Computed properties of RuAl2B6 (R-3m)

RuAl2B6 was built from FeAl2B6 (R-3m; itself made from AlB2 by substitution) by replacing Fe by Ru.

How was it computed?
PBE: plane-wave DFT, gave the structure
MACE-MPA-0: machine-learned potential, relaxed for itself

Computing times, on virtual CPUs of a shared Intel Xeon (Granite Rapids) server
Method | k-points | One run
PBE | 8×8×8 | 24 s on 1 CPU
r2SCAN | 8×8×8 | 26 s on 1 CPU
MACE-MPA-0 | n/a | under 1 s on 1 CPU
One run is the wall time to compute the 9-atom cell from scratch, at fixed geometry with those k-points, plus any analysis of its bands, orbitals and charges, which differs between methods.

The density of states is a broadened average over interpolated bands, and can be 20% or more from the value at the Fermi level itself.

Where are the atoms?
The crystal is trigonal (R-3m). Its primitive cell in extended XYZ format, in Å:
9
Lattice="2.6056 1.5043 3.294 -2.6056 1.5043 3.294 0 -3.0087 3.294" pbc="T T T"
B 0.869 -1.503 3.294
B -0.869 -1.503 3.294
B -1.737 -0.001 3.294
B 1.737 -0.001 3.294
B 0.868 1.504 3.294
B -0.868 1.504 3.294
Al 0 0 8.245
Al 0 0 1.637
Ru 0 0 4.941

What does the calculation predict?
Method | Formation energy (eV/atom) | Volume per atom (Å³) | Bulk modulus (GPa) | Density of states at E_F (states/eV per atom)
PBE | −0.015 | 8.61 | n/a | 0.45
MACE-MPA-0 | 0.015 | 8.43 | 235 | n/a

It has no band gap in PBE, and the states at the Fermi level are mainly Ru d and B p.

What is known of its stability?
At 0 K, MACE-MPA-0 finds it unstable, with imaginary vibration at the zone centre (down to 81i cm⁻¹).